Computed properties of CoIrNi6Ge4Si4 (Pm)

This crystal was modelled from CoNi3Ge2Si2 (Pm; itself made from NiGe by substitution) by replacing 50% of the Co by Ir in an ordered pattern.

The geometry is from PBE (VASP, 500 eV cutoff) under symmetry constraints. Values from the machine-learned potential PET-OMat-S follow a separate relaxation.

Computing times, on virtual CPUs of a shared server
Method | k-points | Work | Runs | Total CPU time
PBE (VASP) | 6×10×3 | 3 cells of 16 atoms, relaxed | 20 | 12 h
r2SCAN (VASP) | 6×10×3 | 3 cells of 16 atoms, fixed geometry | 12 | 2.4 h
PET-OMat-S | n/a | 3 cells of 16 atoms, relaxed, with phonons and elastic constants | 533 | 5.1 min
This crystal was computed as one of a series. A total includes any relaxation, mostly from another method's geometry, and further runs for band edges, spin states, other properties or references, whose cells and meshes can differ.

The properties listed below are for a state with no moment on Co or Ni. The density of states is a broadened average over interpolated bands, and can be 20% or more from the value at the Fermi level itself.

The crystal is monoclinic (Pm). Its primitive cell in fractional coordinates:
a, b, c = 5.323, 3.389, 11.733 Å; α, β, γ = 90°, 89.8°, 90°
Si 0.688 0 0.0344
Si 0.1816 0 0.2129
Si 0.6835 0 0.5453
Si 0.8123 0.5 0.7869
Ir 0.4915 0.5 0.1534
Co 0.5073 0.5 0.654
Ni 0.4992 0 0.3495
Ni 0.0031 0 0.4096
Ni 0.9905 0.5 0.096
Ni 0.5206 0 0.8419
Ni 0.9946 0 0.8992
Ni 0.9831 0.5 0.5958
Ge 0.3198 0.5 0.466
Ge 0.8184 0.5 0.2978
Ge 0.3097 0.5 0.9519
Ge 0.1966 0 0.7055

At 0 K, PET-OMat-S finds it unstable, with imaginary vibration in a supercell of 64 atoms (down to 64i cm⁻¹).

Property | Method and value
Formation energy (eV/atom) | PBE gives −0.414, PET-OMat-S gives −0.395
Volume per atom (Å³) | PBE gives 13.23, PET-OMat-S gives 13.17
Bulk modulus (GPa) | PET-OMat-S gives 157
Density of states within 0.4 eV of E_F (states/eV per atom) | PBE gives 0.33

It has no band gap in PBE.